Relaxed structures: Ag2NiSn

Films of Ag2NiSn with (100) faces were cut to different thicknesses. Each has the bulk's composition, and bare surfaces. Indices refer to the conventional cell of the ordered crystal (P4/nmm). On the tetragonal axes of the simpler crystal in which Ag and Sn aren't told apart, (100) is of the type {110}. The in-plane lattice was held at the bulk's, and all atoms relaxed.

Ag2NiSn (P4/nmm), relaxed in r2SCAN (VASP):
{"group": "P4/nmm", "origin": 2, "cell": {"a": 4.238, "c": 7.404}, "sites": [["Ag", "2b", 0.25, 0.75, 0.5], ["Ag", "2c", 0.25, 0.25, 0.7699], ["Ni", "2a", 0.25, 0.75, 0], ["Sn", "2c", 0.25, 0.25, 0.2056]]}

The (100) surface of Ag2NiSn (P4/nmm), 4.2 Å film, relaxed in r2SCAN (VASP):
8
Lattice="4.2381 0 0 0 7.4037 0 0 0 15.0983" pbc="T T F"
Ag 1.06 5.641 6.302
Sn 1.06 1.614 6.501
Ag 3.179 3.614 6.565
Ni 3.179 0.158 6.802
Ni 1.06 7.245 8.296
Ag 1.06 3.789 8.534
Sn 3.179 5.789 8.597
Ag 3.179 1.763 8.796

The (100) surface of Ag2NiSn (P4/nmm), 6.3 Å film, relaxed in r2SCAN (VASP):
12
Lattice="4.2381 0 0 0 7.4037 0 0 0 17.1966" pbc="T T F"
Sn 1.06 1.476 6.342
Ag 3.179 3.678 6.525
Ag 1.06 5.724 6.512
Ni 3.179 0.055 6.7
Ni 1.06 0.073 8.598
Ag 3.179 1.781 8.598
Ag 1.06 3.631 8.598
Sn 3.179 5.804 8.598
Ni 3.179 0.055 10.497
Ag 3.179 3.678 10.672
Ag 1.06 5.724 10.684
Sn 1.06 1.476 10.855

The (100) surface of Ag2NiSn (P4/nmm), 8.4 Å film, relaxed in r2SCAN (VASP):
16
Lattice="4.2381 0 0 0 7.4037 0 0 0 19.295" pbc="T T F"
Sn 1.06 1.544 6.227
Ag 3.179 3.535 6.543
Ag 1.06 5.769 6.489
Ni 3.179 0.299 6.758
Ni 1.06 0.172 8.491
Ag 1.06 3.589 8.465
Sn 3.179 5.881 8.499
Ag 3.179 1.758 8.881
Ag 1.06 5.646 10.414
Sn 1.06 1.522 10.796
Ag 3.179 3.814 10.83
Ni 3.179 7.232 10.804
Ni 1.06 7.104 12.537
Ag 3.179 1.634 12.806
Ag 1.06 3.869 12.752
Sn 3.179 5.859 13.068

The (100) surface of Ag2NiSn (P4/nmm), 8.4 Å film, relaxed in PBEsol (VASP):
16
Lattice="4.1921 0 0 0 7.3449 0 0 0 19.295" pbc="T T F"
Sn 1.048 1.555 6.304
Ag 1.048 5.71 6.521
Ag 3.144 3.538 6.573
Ni 3.144 0.237 6.765
Ni 1.048 0.135 8.527
Ag 1.048 3.584 8.507
Sn 3.144 5.799 8.531
Ag 3.144 1.745 8.835
Ag 1.048 5.6 10.46
Sn 1.048 1.546 10.764
Ag 3.144 3.761 10.788
Ni 3.144 7.21 10.768
Ni 1.048 7.107 12.53
Ag 1.048 3.806 12.722
Ag 3.144 1.635 12.774
Sn 3.144 5.79 12.991
